Relaxed structures: Ga2Al3BAs6

One point defect at a time was put into Ga2Al3BAs6: Al vacancy (site 2 of 3); Ga vacancy (site 1 of 2). The perfect cell has 24 atoms. Its lattice was held, and the atoms relaxed.

Ga2Al3BAs6 (Pm), relaxed in PBEsol (VASP):
{"group": "Pm", "cell": {"a": 6.778, "b": 3.901, "c": 9.613, "beta": 90.35}, "sites": [["Al", "1a", 0.3357, 0, 0.3206], ["Al", "1a", 0.6647, 0, 0.6808], ["Al", "1b", 0.1771, 0.5, 0.6649], ["As", "1a", 0.006, 0, 0.7478], ["As", "1a", 0.3624, 0, 0.0664], ["As", "1a", 0.6585, 0, 0.4272], ["As", "1b", 0.165, 0.5, 0.4076], ["As", "1b", 0.5029, 0.5, 0.7789], ["As", "1b", 0.8016, 0.5, 0.0762], ["B", "1b", 0.5046, 0.5, 0.9974], ["Ga", "1a", 0.0001, 0, 0.0001], ["Ga", "1b", 0.8213, 0.5, 0.3322]]}

A neutral Al vacancy (site 2 of 3) in Ga2Al3BAs6 (Pm), 24-atom cell, relaxed in r2SCAN (VASP):
23
Lattice="0 -7.8152 0 -6.7865 -3.9076 0.0198 0.0279 3.9076 -9.6086" pbc="T T T"
As -4.319 -3.914 -8.936
As -1.274 -1.954 -8.899
As -4.319 0.006 -8.936
As -1.313 1.954 -8.862
Al -4.55 -7.789 -6.466
Al -4.55 -3.934 -6.466
Ga -1.202 -5.861 -6.391
Ga -1.206 -1.954 -6.404
As -5.721 -5.861 -5.64
As -5.667 -1.954 -5.642
As -2.337 -3.908 -5.501
As -2.337 0.001 -5.501
Al -5.649 -9.769 -3.158
Al -2.229 -3.858 -3.057
Al -2.229 -0.049 -3.057
As -6.65 -7.631 -2.48
As -6.65 -4.092 -2.48
As -3.267 -5.861 -2.057
As -3.41 -1.954 -2.116
Ga -6.777 -7.787 -0.071
Ga -6.777 -3.935 -0.071
B -3.341 -5.861 -0.015
B -3.356 -1.954 -0.006

A neutral Al vacancy (site 2 of 3) in Ga2Al3BAs6 (Pm), 24-atom cell, relaxed in PBEsol (VASP):
23
Lattice="0 -7.8014 0 -6.7784 -3.9007 0.0208 0.0294 3.9007 -9.6134" pbc="T T T"
As -4.317 -3.911 -8.945
As -1.293 -1.95 -8.945
As -4.317 0.01 -8.945
As -1.323 1.95 -8.872
Al -4.554 -7.742 -6.463
Al -4.554 -3.96 -6.463
Ga -1.196 -5.851 -6.396
Ga -1.169 -1.95 -6.442
As -5.656 -1.95 -5.638
As -5.727 -5.851 -5.484
As -2.331 -3.889 -5.494
As -2.331 -0.011 -5.494
Al -5.646 -9.752 -3.137
Al -2.198 -7.816 -3.028
Al -2.198 -3.886 -3.028
As -6.568 -7.521 -2.524
As -6.568 -4.181 -2.524
As -3.409 -5.851 -2.091
As -3.384 -1.95 -2.108
Ga -6.773 -7.77 -0.103
Ga -6.773 -3.932 -0.103
B -3.363 -5.851 -0.02
B -3.362 -1.95 -0.003

A neutral Ga vacancy (site 1 of 2) in Ga2Al3BAs6 (Pm), 24-atom cell, relaxed in r2SCAN (VASP) (doubtful: the cell, or its vacuum, may be too small for this result):
23
Lattice="0 -7.8152 0 -6.7865 -3.9076 0.0198 0.0279 3.9076 -9.6086" pbc="T T T"
As -4.369 -3.821 -8.989
As -1.231 -2.2 -8.994
As -3.825 0.126 -8.838
As -1.747 1.487 -8.776
Al -4.533 -3.879 -6.536
Ga -1.146 -2.016 -6.486
Al -4.448 -7.768 -6.395
Ga -1.283 -5.894 -6.357
As -5.707 -1.924 -5.717
As -5.652 -5.81 -5.603
As -2.348 -3.89 -5.521
As -2.241 -0.082 -5.416
Al -5.704 -9.786 -3.199
Al -5.655 -5.706 -3.072
Al -2.32 -3.842 -3.071
Al -2.141 -7.775 -2.971
As 0 -3.838 -2.497
As -3.379 -5.824 -2.157
As -3.448 -1.857 -2.216
As -6.73 -3.806 -1.991
B -3.5 -9.582 -0.154
B -3.238 -5.889 -0.065
Ga -0.046 -4.054 -0.095

A neutral Ga vacancy (site 1 of 2) in Ga2Al3BAs6 (Pm), 24-atom cell, relaxed in PBEsol (VASP) (doubtful: the cell, or its vacuum, may be too small for this result):
23
Lattice="0 -7.8014 0 -6.7784 -3.9007 0.0208 0.0294 3.9007 -9.6134" pbc="T T T"
As -4.357 -3.806 -9.013
As -1.234 -2.228 -9.019
As -3.829 0.108 -8.861
As -1.747 1.475 -8.782
Al -4.529 -3.876 -6.56
Ga -1.16 -2 -6.526
Al -4.443 -7.759 -6.409
Ga -1.297 -5.884 -6.366
As -5.716 -1.929 -5.721
As -5.666 -5.803 -5.616
As -2.354 -3.875 -5.522
As -2.243 -0.09 -5.398
Al -5.699 -1.996 -3.206
Al -5.646 -5.665 -3.094
Al -2.309 -3.822 -3.069
Al -2.076 -7.751 -2.953
As -6.761 -7.729 -2.485
As -3.375 -5.815 -2.151
As -3.444 -1.833 -2.206
As -6.684 -3.799 -1.878
B -3.5 -9.554 -0.149
B -3.247 -5.864 -0.06
Ga -0.05 -4.064 -0.097
